Relaxed structures: Li3LaNb4O12

In Li3LaNb4O12, one Nb atom in 8 was replaced by Zr or Bi. All runs used one cell of 40 atoms, in which the atoms and the lattice relaxed.

Li3LaNb4O12 (Im-3), relaxed in r2SCAN:
{"group": "Im-3", "cell": {"a": 7.677}, "sites": [["La", "2a", 0, 0, 0], ["Li", "6b", 0, 0, 0.5], ["Nb", "8c", 0.25, 0.25, 0.25], ["O", "24g", 0, 0.1872, 0.2936]]}

Li3LaNb4O12 (Im-3), relaxed in PBEsol:
{"group": "Im-3", "cell": {"a": 7.647}, "sites": [["La", "2a", 0, 0, 0], ["Li", "6b", 0, 0, 0.5], ["Nb", "8c", 0.25, 0.25, 0.25], ["O", "24g", 0, 0.1866, 0.2935]]}

Li3LaNb4O12 (Im-3), relaxed in HSE06:
{"group": "Im-3", "cell": {"a": 7.652}, "sites": [["La", "2a", 0, 0, 0], ["Li", "6b", 0, 0, 0.5], ["Nb", "8c", 0.25, 0.25, 0.25], ["O", "24g", 0, 0.1885, 0.2926]]}

Li3LaNb4O12 (Im-3), relaxed in HSE12:
{"group": "Im-3", "cell": {"a": 7.638}, "sites": [["La", "2a", 0, 0, 0], ["Li", "6b", 0, 0, 0.5], ["Nb", "8c", 0.25, 0.25, 0.25], ["O", "24g", 0, 0.1886, 0.2927]]}

Zr substituting for Nb in Li3LaNb4O12 (Im-3), 1 in 8, relaxed in r2SCAN:
{"group": "R-3", "cell": {"a": 10.861, "c": 13.394}, "sites": [["La", "6c", 0, 0, 0.248], ["Li", "18f", 0.0013, 0.5024, 0.7476], ["Nb", "3a", 0, 0, 0], ["Nb", "9d", 0, 0.5, 0.5], ["Nb", "9e", 0, 0.5, 0], ["O", "18f", 0.0231, 0.8605, 0.4054], ["O", "18f", 0.0283, 0.8677, 0.9108], ["O", "18f", 0.035, 0.7791, 0.7158], ["O", "18f", 0.036, 0.7756, 0.2138], ["Zr", "3b", 0, 0, 0.5]]}

Zr substituting for Nb in Li3LaNb4O12 (Im-3), 1 in 8, relaxed in PBEsol:
{"group": "R-3", "cell": {"a": 10.816, "c": 13.34}, "sites": [["La", "6c", 0, 0, 0.2482], ["Li", "18f", 0.0013, 0.5022, 0.7478], ["Nb", "3a", 0, 0, 0], ["Nb", "9d", 0, 0.5, 0.5], ["Nb", "9e", 0, 0.5, 0], ["O", "18f", 0.0223, 0.8602, 0.4051], ["O", "18f", 0.028, 0.8677, 0.9105], ["O", "18f", 0.0352, 0.7796, 0.7157], ["O", "18f", 0.0362, 0.7759, 0.2136], ["Zr", "3b", 0, 0, 0.5]]}

Zr substituting for Nb in Li3LaNb4O12 (Im-3), 1 in 8, relaxed in HSE06:
{"group": "R-3", "cell": {"a": 10.825, "c": 13.361}, "sites": [["La", "6c", 0, 0, 0.2471], ["Li", "18f", 0.0012, 0.5024, 0.7472], ["Nb", "3a", 0, 0, 0], ["Nb", "9d", 0, 0.5, 0.5], ["Nb", "9e", 0, 0.5, 0], ["O", "18f", 0.0242, 0.8614, 0.4053], ["O", "18f", 0.0298, 0.8691, 0.9109], ["O", "18f", 0.0341, 0.7791, 0.7167], ["O", "18f", 0.0351, 0.7746, 0.2146], ["Zr", "3b", 0, 0, 0.5]]}

Zr substituting for Nb in Li3LaNb4O12 (Im-3), 1 in 8, relaxed in HSE12:
{"group": "R-3", "cell": {"a": 10.805, "c": 13.342}, "sites": [["La", "6c", 0, 0, 0.2468], ["Li", "18f", 0.0014, 0.5022, 0.747], ["Nb", "3a", 0, 0, 0], ["Nb", "9d", 0, 0.5, 0.5], ["Nb", "9e", 0, 0.5, 0], ["O", "18f", 0.0242, 0.8614, 0.4052], ["O", "18f", 0.0299, 0.8692, 0.911], ["O", "18f", 0.034, 0.7792, 0.7168], ["O", "18f", 0.035, 0.7744, 0.2146], ["Zr", "3b", 0, 0, 0.5]]}

Bi substituting for Nb in Li3LaNb4O12 (Im-3), 1 in 8, relaxed in r2SCAN:
40
Lattice="7.7589 -0.0562 -0.0553 0.0552 -0.0561 -7.7668 -0.0562 7.7612 0.0561" pbc="T T T"
Li 3.815 3.881 -7.739
O 2.254 6.178 -7.72
O 0.246 2.223 -6.587
O 7.746 5.327 -6.275
O 5.061 4.05 -6.189
O 2.406 3.851 -6.034
Bi 5.85 1.922 -5.902
Nb 5.858 5.741 -5.789
Nb 1.965 5.775 -5.773
Nb 1.933 1.887 -5.744
O 6.416 7.555 -5.452
O 1.394 7.695 -5.507
O 3.823 6.195 -5.31
O 3.743 1.497 -5.233
Li 3.879 -0.052 -3.917
O 1.532 2.364 -3.875
O 6.06 5.287 -3.854
Li 7.717 7.563 -3.877
La 3.863 3.854 -3.843
O 1.601 5.345 -3.829
O 6.144 2.599 -3.738
Li 7.749 3.831 -3.737
O 3.86 1.638 -2.495
O 6.247 7.687 -2.353
O 3.847 6.076 -2.341
O 1.462 7.72 -2.198
Nb 5.843 1.823 -2.005
Nb 1.98 1.888 -1.889
Nb 5.772 5.725 -1.884
Nb 1.905 5.795 -1.908
O 2.35 3.845 -1.595
O 0.019 2.162 -1.48
O 5.339 3.85 -1.537
O -0.026 5.479 -1.451
O 5.411 1.241 -0.229
Li 0.134 3.854 -0.056
O 2.355 1.442 -0.041
O 5.536 6.303 -0.009
La -0.025 7.737 0.049
Li 3.83 7.707 0.022

Bi substituting for Nb in Li3LaNb4O12 (Im-3), 1 in 8, relaxed in PBEsol:
40
Lattice="7.7304 -0.0587 -0.0583 0.0583 -0.0584 -7.7325 -0.0587 7.7272 0.0584" pbc="T T T"
Li 3.822 3.863 -7.723
O 2.244 6.153 -7.69
O 0.23 2.213 -6.552
O 7.724 5.285 -6.263
O 5.043 4.004 -6.154
O 2.408 3.828 -6.009
Bi 5.828 1.891 -5.861
Nb 5.828 5.71 -5.781
Nb 1.938 1.883 -5.741
Nb 1.948 5.753 -5.748
O 1.389 7.656 -5.492
O 6.426 7.497 -5.417
O 3.819 6.16 -5.296
O 3.723 1.478 -5.173
O 1.525 2.352 -3.854
La 3.849 3.838 -3.829
O 6.027 5.246 -3.84
O 1.595 5.318 -3.818
Li -0.023 7.605 -3.793
Li 3.806 7.666 -3.819
O 6.133 2.586 -3.723
Li 7.728 3.815 -3.742
O 3.845 1.638 -2.476
O 3.829 6.05 -2.339
O 6.217 7.648 -2.339
O 1.449 7.69 -2.188
Nb 5.812 1.846 -1.979
Nb 1.962 1.888 -1.896
Nb 5.759 5.719 -1.899
Nb 1.899 5.77 -1.898
O 2.344 3.832 -1.593
O 0.016 2.153 -1.458
O 5.315 3.823 -1.528
O -0.03 5.461 -1.447
O 5.396 1.201 -0.224
O 2.339 1.441 -0.029
Li 0.115 3.858 -0.034
O 5.509 6.263 -0.008
La -0.028 7.71 0.044
Li 3.799 7.665 0.014

Bi substituting for Nb in Li3LaNb4O12 (Im-3), 1 in 8, relaxed in HSE06:
40
Lattice="7.7415 -0.0634 -0.0602 0.0601 -0.0682 -7.7521 -0.0633 7.7502 0.0681" pbc="T T T"
Li 3.745 3.902 -7.659
O 2.226 6.121 -7.68
Li 3.897 7.644 -7.699
O 0.291 2.205 -6.608
O 7.71 5.36 -6.187
O 5.025 4.079 -6.146
O 2.383 3.847 -5.997
Bi 5.861 1.954 -5.919
Nb 5.831 5.749 -5.753
Nb 1.933 1.859 -5.721
Nb 1.949 5.747 -5.738
O 1.393 7.688 -5.487
O 6.345 7.574 -5.435
O 3.761 1.524 -5.278
O 3.79 6.2 -5.282
Li 3.896 -0.039 -3.977
O 1.546 2.321 -3.877
Li 7.649 7.528 -3.865
La 3.856 3.846 -3.825
O 1.606 5.325 -3.797
O 6.019 5.296 -3.831
O 6.127 2.588 -3.729
Li 7.719 3.824 -3.708
O 3.86 1.627 -2.504
O 3.832 6.019 -2.283
O 6.211 7.661 -2.341
O 1.473 7.685 -2.168
Nb 5.829 1.783 -2.023
Nb 1.988 1.856 -1.88
Nb 5.75 5.684 -1.851
Nb 1.896 5.772 -1.885
O 2.308 3.811 -1.579
O 0.03 2.117 -1.508
O 5.349 3.829 -1.538
O 7.707 5.399 -1.505
O 5.426 1.251 -0.237
Li 0.197 3.738 -0.197
O 2.364 1.42 -0.057
O 5.534 6.292 0.004
La -0.025 7.716 0.064

Bi substituting for Nb in Li3LaNb4O12 (Im-3), 1 in 8, relaxed in HSE12:
40
Lattice="7.7287 -0.063 -0.0591 0.059 -0.0673 -7.7376 -0.0628 7.737 0.0673" pbc="T T T"
O 2.217 6.109 -7.665
Li 3.895 7.635 -7.682
Li 3.743 3.895 -7.646
O 0.299 2.199 -6.598
O 7.694 5.357 -6.171
O 5.015 4.075 -6.13
O 2.379 3.842 -5.986
Bi 5.855 1.954 -5.906
Nb 1.933 1.854 -5.713
Nb 1.941 5.735 -5.727
Nb 5.814 5.743 -5.742
O 1.456 -0.06 -5.545
O 6.329 7.565 -5.422
O 3.761 1.527 -5.272
O 3.782 6.193 -5.274
Li 3.892 -0.034 -3.976
O 1.551 2.315 -3.873
Li 7.631 7.516 -3.857
La 3.846 3.84 -3.816
O 1.603 5.315 -3.791
O 6.004 5.29 -3.822
O 6.119 2.584 -3.717
Li 7.701 3.825 -3.7
O 3.857 1.625 -2.498
O 3.824 6.007 -2.276
O 6.199 7.648 -2.332
O 1.471 7.671 -2.166
Nb 5.815 1.782 -2.018
Nb 1.983 1.85 -1.877
Nb 1.892 5.761 -1.88
Nb 5.74 5.675 -1.848
O 2.3 3.803 -1.576
O 0.032 2.113 -1.505
O 5.339 3.821 -1.531
O 7.692 5.39 -1.504
O 5.424 1.251 -0.232
Li 0.199 3.722 -0.211
O 2.365 1.415 -0.059
O 5.523 6.281 0.007
La -0.027 7.7 0.062
